Relaxed structures: Be2Al2Si2P5N

A uniaxial stress strained Be2Al2Si2P5N along [100]. Positive strain is tensile. Indices refer to the conventional cell of the ordered crystal (P1). The atoms and the rest of the lattice relaxed, so that the only stress is the imposed one.

Be2Al2Si2P5N (P1), relaxed in r2SCAN:
12
Lattice="-6.1653 0.0085 0.0008 -3.0526 0.0277 5.3575 3.063 5.7964 -1.7529" pbc="T T T"
P 0.27 3.657 0.288
Be -6.261 0.108 0.484
N -1.83 0.859 0.535
Si -1.807 2.753 0.486
Si -2.744 0.163 2
P -4.898 0.801 2.081
Al -4.842 3.117 2.295
P -2.6 3.639 2.359
P -8.078 0.676 4.044
Be -1.744 2.772 4.051
Al -5.735 0.196 4.205
P -6.023 3.693 4.187

Be2Al2Si2P5N (P1), relaxed in PBEsol:
12
Lattice="-6.139 -0.0003 -0.0002 -3.0387 0.0234 5.3422 3.0579 5.7668 -1.7473" pbc="T T T"
P 0.289 3.63 0.272
Be -6.272 0.103 0.481
N -1.812 0.854 0.529
Si -1.785 2.739 0.49
Si -2.741 0.159 1.982
P -4.893 0.804 2.045
Al -4.806 3.128 2.296
P -2.552 3.61 2.377
P -8.061 0.624 4.039
Be -1.718 2.715 4.051
Al -5.702 0.2 4.184
P -6.007 3.671 4.19

Be2Al2Si2P5N (P1), -1.2% uniaxial strain along [100], relaxed in r2SCAN:
12
Lattice="-6.0924 0.0087 0.002 -3.0176 0.0279 5.3768 3.0267 5.8037 -1.7595" pbc="T T T"
P 0.28 3.664 0.287
Be -6.194 0.109 0.486
N -1.811 0.861 0.538
Si -1.783 2.755 0.49
Si -2.714 0.163 2.006
P -4.857 0.803 2.091
Al -4.788 3.118 2.305
P -2.557 3.646 2.366
P -7.993 0.678 4.058
Be -1.724 2.771 4.062
Al -5.666 0.195 4.224
P -5.946 3.702 4.205

Be2Al2Si2P5N (P1), -1.2% uniaxial strain along [100], relaxed in PBEsol:
12
Lattice="-6.0653 0.0008 0.0011 -3.0034 0.024 5.364 3.0205 5.7736 -1.7549" pbc="T T T"
P 0.3 3.637 0.271
Be -6.201 0.103 0.483
N -1.796 0.856 0.533
Si -1.761 2.741 0.494
Si -2.712 0.159 1.989
P -4.853 0.808 2.057
Al -4.751 3.132 2.307
P -2.507 3.618 2.385
P -7.976 0.627 4.054
Be -1.699 2.714 4.063
Al -5.633 0.199 4.205
P -5.928 3.681 4.21

Be2Al2Si2P5N (P1), -2.4% uniaxial strain along [100], relaxed in r2SCAN:
12
Lattice="-6.0183 0.0093 0.0029 -2.9818 0.0283 5.3981 2.9894 5.8094 -1.7668" pbc="T T T"
P 0.291 3.669 0.286
Be -6.125 0.11 0.488
N -1.793 0.862 0.542
Si -1.759 2.756 0.494
Si -2.684 0.162 2.013
P -4.815 0.806 2.101
Al -4.732 3.12 2.316
P -2.512 3.652 2.374
P -7.908 0.681 4.073
Be -1.704 2.77 4.075
Al -5.596 0.193 4.244
P -5.866 3.71 4.225

Be2Al2Si2P5N (P1), -2.4% uniaxial strain along [100], relaxed in PBEsol:
12
Lattice="-5.9916 0.0023 0.0025 -2.9681 0.0247 5.3875 2.9827 5.7793 -1.7631" pbc="T T T"
P 0.311 3.643 0.27
Be -6.13 0.104 0.485
N -1.78 0.859 0.537
Si -1.738 2.742 0.499
Si -2.683 0.158 1.997
P -4.813 0.812 2.071
Al -4.697 3.134 2.318
P -2.463 3.625 2.393
P -7.892 0.631 4.07
Be -1.68 2.714 4.077
Al -5.563 0.199 4.227
P -5.848 3.69 4.231

Be2Al2Si2P5N (P1), -3.6% uniaxial strain along [100], relaxed in r2SCAN:
12
Lattice="-5.9444 0.0102 0.0036 -2.9459 0.0288 5.4214 2.9517 5.814 -1.7746" pbc="T T T"
P 0.301 3.674 0.286
Be -6.054 0.111 0.49
N -1.775 0.864 0.546
Si -1.736 2.757 0.498
Si -2.654 0.162 2.02
P -4.774 0.809 2.113
Al -4.678 3.122 2.327
P -2.468 3.657 2.383
P -7.823 0.683 4.089
Be -1.685 2.769 4.09
P -5.786 3.717 4.245
Al -5.524 0.193 4.265

Be2Al2Si2P5N (P1), -3.6% uniaxial strain along [100], relaxed in PBEsol:
12
Lattice="-5.9179 0.0041 0.0033 -2.9324 0.0256 5.4132 2.9445 5.7833 -1.7718" pbc="T T T"
P 0.322 3.647 0.268
Be -6.059 0.104 0.487
N -1.766 0.861 0.542
Si -1.715 2.742 0.504
Si -2.654 0.158 2.005
P -4.773 0.816 2.085
Al -4.642 3.138 2.33
P -2.417 3.632 2.403
P -7.809 0.634 4.087
Be -1.662 2.713 4.092
Al -5.492 0.199 4.251
P -5.767 3.698 4.254

Be2Al2Si2P5N (P1), -3.6% uniaxial strain along [100], other dimensions held, relaxed in r2SCAN:
12
Lattice="-5.9444 0.0086 0.0009 -2.9433 0.0278 5.3571 2.9525 5.797 -1.7528" pbc="T T T"
P 0.296 3.665 0.279
Be -6.057 0.109 0.48
N -1.77 0.863 0.535
Si -1.734 2.748 0.49
Si -2.653 0.159 1.995
P -4.768 0.808 2.079
Al -4.673 3.114 2.298
P -2.468 3.646 2.361
P -7.817 0.674 4.045
Be -1.679 2.752 4.046
Al -5.522 0.19 4.212
P -5.792 3.709 4.195

Be2Al2Si2P5N (P1), -3.6% uniaxial strain along [100], other dimensions held, relaxed in PBEsol:
12
Lattice="-5.9179 -0.0003 -0.0002 -2.9293 0.0234 5.3422 2.9478 5.7669 -1.7473" pbc="T T T"
P 0.318 3.638 0.261
Be -6.063 0.097 0.477
N -1.76 0.86 0.529
Si -1.711 2.732 0.496
Si -2.655 0.155 1.975
P -4.767 0.816 2.044
Al -4.634 3.131 2.299
P -2.414 3.619 2.381
P -7.802 0.618 4.037
Be -1.65 2.69 4.045
Al -5.489 0.194 4.19
P -5.774 3.687 4.2
